Relaxed structures: ZnS

In ZnS, a fraction x of the Zn atoms was replaced by Cu. Every composition used one cell of 8 atoms with 4 of these sites, and the atoms and the lattice relaxed.

ZnS (F-43m), relaxed in PBEsol (VASP):
{"group": "F-43m", "cell": {"a": 5.361}, "sites": [["S", "4d", 0.25, 0.25, 0.75], ["Zn", "4a", 0, 0, 0]]}

ZnS (F-43m), relaxed in LDA (SIESTA):
{"group": "F-43m", "cell": {"a": 5.332}, "sites": [["S", "4d", 0.25, 0.25, 0.75], ["Zn", "4a", 0, 0, 0]]}

Zn3CuS4 (P-43m), relaxed in PBEsol (VASP):
{"group": "P-43m", "cell": {"a": 5.302}, "sites": [["Cu", "1a", 0, 0, 0], ["S", "4e", 0.2456, 0.2456, 0.7544], ["Zn", "3c", 0, 0.5, 0.5]]}

Zn3CuS4 (P-43m), relaxed in HSE06 (VASP):
{"group": "P-43m", "cell": {"a": 5.372}, "sites": [["Cu", "1a", 0, 0, 0], ["S", "4e", 0.2469, 0.2469, 0.7531], ["Zn", "3c", 0, 0.5, 0.5]]}

Zn3CuS4 (P-43m), relaxed in LDA (SIESTA):
{"group": "P-43m", "cell": {"a": 5.276}, "sites": [["Cu", "1a", 0, 0, 0], ["S", "4e", 0.2453, 0.2453, 0.7547], ["Zn", "3c", 0, 0.5, 0.5]]}

ZnCuS2 (P-4m2), relaxed in PBEsol (VASP):
{"group": "P-4m2", "cell": {"a": 3.664, "c": 5.37}, "sites": [["Cu", "1c", 0.5, 0.5, 0.5], ["S", "2g", 0, 0.5, 0.2589], ["Zn", "1a", 0, 0, 0]]}

ZnCuS2 (P-4m2), relaxed in PBEsol+D3(BJ) (GPAW):
{"group": "P-4m2", "cell": {"a": 3.628, "c": 5.337}, "sites": [["Cu", "1c", 0.5, 0.5, 0.5], ["S", "2g", 0, 0.5, 0.2579], ["Zn", "1a", 0, 0, 0]]}

ZnCuS2 (P-4m2), relaxed in r2SCAN (GPAW):
{"group": "P-4m2", "cell": {"a": 3.687, "c": 5.416}, "sites": [["Cu", "1c", 0.5, 0.5, 0.5], ["S", "2g", 0, 0.5, 0.256], ["Zn", "1a", 0, 0, 0]]}

ZnCuS2 (P-4m2), relaxed in LDA (SIESTA):
{"group": "P-4m2", "cell": {"a": 3.646, "c": 5.348}, "sites": [["Cu", "1c", 0.5, 0.5, 0.5], ["S", "2g", 0, 0.5, 0.2594], ["Zn", "1a", 0, 0, 0]]}

ZnCu3S4 (P-43m), relaxed in HSE06 (VASP):
{"group": "P-43m", "cell": {"a": 5.249}, "sites": [["Cu", "3d", 0, 0, 0.5], ["S", "4e", 0.2454, 0.2454, 0.2454], ["Zn", "1b", 0.5, 0.5, 0.5]]}

ZnCu3S4 (P-43m), relaxed in LDA (SIESTA):
{"group": "P-43m", "cell": {"a": 5.163}, "sites": [["Cu", "3d", 0, 0, 0.5], ["S", "4e", 0.244, 0.244, 0.244], ["Zn", "1b", 0.5, 0.5, 0.5]]}

CuS (F-43m), relaxed in PBEsol (VASP):
{"group": "F-43m", "cell": {"a": 5.129}, "sites": [["Cu", "4a", 0, 0, 0], ["S", "4d", 0.25, 0.25, 0.75]]}

CuS (F-43m), relaxed in PBEsol+D3(BJ) (GPAW):
{"group": "F-43m", "cell": {"a": 5.093}, "sites": [["Cu", "4a", 0, 0, 0], ["S", "4d", 0.25, 0.25, 0.75]]}

CuS (F-43m), relaxed in r2SCAN (GPAW):
{"group": "F-43m", "cell": {"a": 5.179}, "sites": [["Cu", "4a", 0, 0, 0], ["S", "4d", 0.25, 0.25, 0.75]]}

CuS (F-43m), relaxed in HSE06 (VASP):
{"group": "F-43m", "cell": {"a": 5.184}, "sites": [["Cu", "4a", 0, 0, 0], ["S", "4d", 0.25, 0.25, 0.75]]}

CuS (F-43m), relaxed in LDA (SIESTA):
{"group": "F-43m", "cell": {"a": 5.102}, "sites": [["Cu", "4a", 0, 0, 0], ["S", "4d", 0.25, 0.25, 0.75]]}
